PtSbAs (P21/c)

The starting structure is a calculated one from the Alexandria database (agm003598761).

The geometry is from r2SCAN (our DFT code, 500 eV cutoff) under symmetry constraints. Single-point runs followed with the hybrid HSE06 (our DFT code). Values from PBEsol (our DFT code) and the machine-learned potential SevenNet-l3i5 follow a separate relaxation.

Computing times, on virtual CPUs of a shared AMD EPYC server
Method | k-points | One run
r2SCAN (our DFT code) | 5×5×5 | 91 s on 1 CPU
r2SCAN (VASP) | 5×5×5 | not given
PBEsol (our DFT code) | 5×5×5 | 58 s on 1 CPU
TM (VASP) | 5×5×5 | not given
r2SCAN+SOC (our DFT code) | 5×5×5 | 82 s on 4 CPUs
HSE06 (our DFT code) | 5×5×5 | 2.7 min on 8 CPUs
HISS (our DFT code) | 5×5×5 | 3.2 min on 8 CPUs
SevenNet-l3i5 | n/a | under 1 s on 1 CPU
One run is the wall time to compute the 12-atom cell from scratch, at fixed geometry with those k-points, plus any analysis of its bands, orbitals and charges, which differs between methods.

HSE06 tends to make a metal's bands too wide and its moments too large, so a GGA is often nearer to measurement. The density of states is a broadened average over interpolated bands, and can be 20% or more from the value at the Fermi level itself.

{"space_group": "P21/c (No. 14)", "abc_angstrom": [6.463, 6.27, 6.469], "angles": [90, 103.87, 90], "sites": [["As", "4e", 0.1412, 0.6281, 0.3585], ["Sb", "4e", 0.3495, 0.3774, 0.1494], ["Pt", "4e", 0.2386, 0.9909, 0.2455]]}

At 0 K, PBEsol finds no imaginary vibration at the zone centre.

Property | Method and value
Formation energy (eV/atom) | r2SCAN gives −0.521, PBEsol gives −0.471, SevenNet-l3i5 gives −0.471
Volume per atom (Å³) | r2SCAN gives 21.21, PBEsol gives 20.90, SevenNet-l3i5 gives 21.77
Bulk modulus (GPa) | PBEsol gives 128, SevenNet-l3i5 gives 108
Density of states within 0.4 eV of E_F (states/eV per atom) | r2SCAN gives 0.18, HSE06 gives 0.13, PBEsol gives 0.21
Shear modulus (GPa) | PBEsol gives 61, SevenNet-l3i5 gives 28
Debye temperature from elasticity (K) | PBEsol gives 292, SevenNet-l3i5 gives 200
Highest phonon at Γ (cm⁻¹) | PBEsol gives 249, SevenNet-l3i5 gives 216

It has no band gap in r2SCAN. It has none in HSE06 or HISS either.